Sn2AuIn (Fm-3m)

Sn2AuIn was derived from Pd2AuIn (Fm-3m) by replacing Pd by Sn.

How was it computed?
The geometry is from PBE (VASP, 450 eV cutoff) under symmetry constraints. Values from the machine-learned potential PET-OMat-S follow a separate relaxation.

Computing times, on virtual CPUs of a shared server
Method | k-points | One run
PBE (VASP) | 9×9×9 | not given
SCAN (GPAW) | 9×9×9 | 3.2 min on 2 CPUs
PET-OMat-S | n/a | under 1 s on 1 CPU
One run is the wall time to compute the 4-atom cell from scratch, at fixed geometry with those k-points, plus any analysis of its bands, orbitals and charges, which differs between methods.

A machine-learned potential finds that this structure, once disturbed, distorts and gains at least 121 meV per atom. The density of states is a broadened average over interpolated bands, and can be 20% or more from the value at the Fermi level itself. The Fermi velocity is from interpolated bands, which at times puts it 10 to 20% too low.

Where are the atoms?
The crystal is cubic, Fm-3m (No. 225), with a = 7.357 Å. Its sites are Sn 8c (1/4, 1/4, 1/4); In 4a (0, 0, 0); Au 4b (0, 0, 1/2).

What does the calculation predict?
Formation energy (eV/atom): PBE gives 0.045, PET-OMat-S gives 0.029
Volume per atom (Å³): PBE gives 24.89, PET-OMat-S gives 24.89
Density of states at E_F (states/eV per atom): PBE gives 0.41
Highest phonon at Γ (cm⁻¹): PBE gives 91, PET-OMat-S gives 91
Mean Fermi velocity (10⁵ m/s): PBE gives 7.7

It has no band gap in PBE. With 13×13×13 k-points in place of 9×9×9, PBE gives a density of states at E_F of 0.48 states/eV per atom.

What is known of its stability?
At 0 K, PBE finds no imaginary vibration at the zone centre, though PET-OMat-S finds it unstable against strain. In PBE it is unstable against its elements.